SrCuYS3 (Cmcm)

This crystal was derived from SrCuBiS3 (Cmcm; itself a constructed crystal) by replacing Bi by Y.

How was it computed?
We optimised the atoms and lattice with plane-wave HSE06 in our DFT code, keeping the symmetry. For comparison we relaxed it with r2SCAN (our DFT code) and the machine-learned potential MACE-MPA-0.

Computing times, on virtual CPUs of a shared AMD EPYC server
Method | k-points | One run
HSE06 (our DFT code) | 7×7×3 | 77 s on 6 CPUs
r2SCAN (our DFT code) | 7×7×3 | 94 s on 1 CPU
mTASK (VASP) | 7×7×3 | not given
MACE-MPA-0 | n/a | under 1 s on 1 CPU
One run is the wall time to compute the 12-atom cell from scratch, at fixed geometry with those k-points, plus any analysis of its bands, orbitals and charges, which differs between methods.

The formation energy's elemental references include the S8 molecule.

Where are the atoms?
The crystal is orthorhombic (Cmcm). Its primitive cell in fractional coordinates:
a, b, c = 6.801, 6.801, 10.214 Å; α, β, γ = 90°, 90°, 146.32°
S 0.0774 0.9226 0.25
S 0.9226 0.0774 0.75
S 0.6356 0.3644 0.5689
S 0.3644 0.6356 0.4311
S 0.3644 0.6356 0.0689
S 0.6356 0.3644 0.9311
Cu 0.4737 0.5263 0.25
Cu 0.5263 0.4737 0.75
Sr 0.7497 0.2503 0.25
Sr 0.2503 0.7497 0.75
Y 0 0 0
Y 0 0 0.5

What does the calculation predict?
Property | Method and value
Band gap (eV) | HSE06 gives 2.30, r2SCAN gives 1.56
Formation energy (eV/atom) | HSE06 gives −1.912, r2SCAN gives −1.981, MACE-MPA-0 gives −1.697
Volume per atom (Å³) | HSE06 gives 21.84, r2SCAN gives 21.79, MACE-MPA-0 gives 21.91
Bulk modulus (GPa) | MACE-MPA-0 gives 54

In HSE06 the gap is indirect.

What has been measured?
A sample of this composition has been made, with a cell that fits Pnma (quoted by Ruseikina et al., 2022).

What is known of its stability?
At 0 K, PBEsol in our DFT code finds it unstable, with imaginary vibration at the zone centre (down to 25i cm⁻¹).